Relaxed structures: SnS2

In SnS2, a fraction x of the S atoms was replaced by Se. Every composition used one cell of 12 atoms with 8 of these sites, and the atoms and the lattice relaxed.

Sn4SeS7 (P3m1), relaxed in r2SCAN+D3(BJ):
{"group": "P3m1", "cell": {"a": 7.359, "c": 6.002}, "sites": [["S", "1a", 0, 0, 0.2465], ["S", "3d", 0.3324, 0.1662, 0.7595], ["S", "3d", 0.5004, 0.0009, 0.2444], ["Se", "1b", "1/3", "2/3", 0.7339], ["Sn", "1c", "2/3", "1/3", 0.9999], ["Sn", "3d", 0.1658, 0.3316, 0.0026]]}

Sn4SeS7 (P3m1), relaxed in rVV10:
{"group": "P3m1", "cell": {"a": 7.53, "c": 5.876}, "sites": [["S", "1b", "1/3", "2/3", 0.2567], ["S", "3d", 0.1673, 0.3346, 0.7497], ["S", "3d", 0.3319, 0.1659, 0.2546], ["Se", "1c", "2/3", "1/3", 0.7223], ["Sn", "1a", 0, 0, 0.999], ["Sn", "3d", 0.0019, 0.501, 0.003]]}

Sn4SeS7 (P3m1), relaxed in r2SCAN+rVV10:
{"group": "P3m1", "cell": {"a": 7.362, "c": 6.012}, "sites": [["S", "1c", "2/3", "1/3", 0.7535], ["S", "3d", 0.1671, 0.3342, 0.7556], ["S", "3d", 0.5005, 0.001, 0.2405], ["Se", "1a", 0, 0, 0.2661], ["Sn", "1b", "1/3", "2/3", 0.0001], ["Sn", "3d", 0.335, 0.1675, 0.9973]]}

SnSeS (P2/m), relaxed in rVV10:
{"group": "P2/m", "cell": {"a": 5.969, "b": 3.839, "c": 6.636, "beta": 90.66}, "sites": [["S", "2m", 0.245, 0, 0.6694], ["Se", "2n", 0.2746, 0.5, 0.1695], ["Sn", "1a", 0, 0, 0], ["Sn", "1f", 0, 0.5, 0.5]]}

SnSeS (P2/m), relaxed in r2SCAN+rVV10:
{"group": "P2/m", "cell": {"a": 6.125, "b": 3.746, "c": 6.474, "beta": 90.73}, "sites": [["S", "2m", 0.2345, 0, 0.6699], ["Se", "2n", 0.262, 0.5, 0.1696], ["Sn", "1a", 0, 0, 0], ["Sn", "1f", 0, 0.5, 0.5]]}

Sn4Se7S (P3m1), relaxed in r2SCAN+D3(BJ):
{"group": "P3m1", "cell": {"a": 7.607, "c": 6.203}, "sites": [["S", "1b", "1/3", "2/3", 0.2322], ["Se", "1a", 0, 0, 0.7497], ["Se", "3d", 0.0012, 0.5006, 0.7469], ["Se", "3d", 0.3348, 0.1674, 0.2565], ["Sn", "1c", "2/3", "1/3", 0.9992], ["Sn", "3d", 0.1678, 0.3356, 0.0029]]}

Sn4Se7S (P3m1), relaxed in rVV10:
{"group": "P3m1", "cell": {"a": 7.818, "c": 6.029}, "sites": [["S", "1b", "1/3", "2/3", 0.2442], ["Se", "1a", 0, 0, 0.7368], ["Se", "3d", 0.0025, 0.5012, 0.7334], ["Se", "3d", 0.3358, 0.1679, 0.2701], ["Sn", "1c", "2/3", "1/3", 0.9969], ["Sn", "3d", 0.168, 0.3359, 0.0038]]}

Sn4Se7S (P3m1), relaxed in r2SCAN+rVV10:
{"group": "P3m1", "cell": {"a": 7.61, "c": 6.208}, "sites": [["S", "1b", "1/3", "2/3", 0.2325], ["Se", "1a", 0, 0, 0.7496], ["Se", "3d", 0.0012, 0.5006, 0.7467], ["Se", "3d", 0.3349, 0.1674, 0.2567], ["Sn", "1c", "2/3", "1/3", 0.9991], ["Sn", "3d", 0.1678, 0.3356, 0.0029]]}
